Trigonal BaPt3 from first principles

The starting structure is a calculated one from the Alexandria database (agm003189994).

r2SCAN: meta-GGA DFT, gave the structure
HSE06: hybrid DFT, relaxed for itself
PBEsol: plane-wave DFT, relaxed for itself
r2SCAN+SOC: meta-GGA DFT, relaxed for itself

Computing times, on virtual CPUs of a shared Intel Xeon server
Method | k-points | One run
r2SCAN | 11×11×11 | 2.3 min on 1 CPU
PBEsol | 11×11×11 | 5.8 min on 1 CPU
r2SCAN+SOC | 11×11×11 | 1.7 min on 4 CPUs
HSE06 | 9×9×9 | 1.7 min on 8 CPUs
HSE12 | 9×9×9 | 97 s on 8 CPUs
One run is the wall time to compute the 4-atom cell from scratch, at fixed geometry with those k-points, plus any analysis of its bands, orbitals and charges, which differs between methods.

The Fermi velocity is from interpolated bands, which at times puts it 10 to 20% too low. HSE06 tends to make a metal's bands too wide and its moments too large, so a GGA is often nearer to measurement. The density of states is a broadened average over interpolated bands, and can be 20% or more from the value at the Fermi level itself.

Property | r2SCAN | HSE06 | PBEsol | r2SCAN+SOC
Formation energy (eV/atom) | −0.713 | −0.735 | −0.567 | n/a
Volume per atom (Å³) | 24.62 | 24.59 | 24.03 | 24.62
Bulk modulus (GPa) | n/a | 88 | 88 | n/a
Density of states at E_F (states/eV per atom) | 0.52 | 0.29 | 0.54 | 0.48
Shear modulus (GPa) | n/a | 35 | 35 | n/a
Highest phonon at Γ (cm⁻¹) | 163 | 158 | 169 | n/a
Mean Fermi velocity (10⁵ m/s) | 6.1 | 8.1 | 5.6 | 4.8

It has no band gap in r2SCAN, and the states at the Fermi level are mainly Pt d. It has none in HSE06 or HSE12 either. With 14×14×14 k-points in place of 11×11×11, r2SCAN gives a density of states at E_F of 0.47 states/eV per atom and a mean Fermi velocity of 6.6 × 10⁵ m/s.

At 0 K, r2SCAN finds no imaginary vibration at the zone centre.

The crystal is trigonal (R-3m). Its primitive cell in JSON:
{"lattice_angstrom": [[2.288, 0.0, 3.9629], [-4.5759, 0.0, 0.0], [2.288, -5.4298, -1.321]], "species": ["Ba", "Pt", "Pt", "Pt"], "fractional": [[0.0, 0.0, 0.0], [0.5, 0.0, 0.5], [0.8179, 0.6358, 0.4536], [0.1821, 0.3642, 0.5464]]}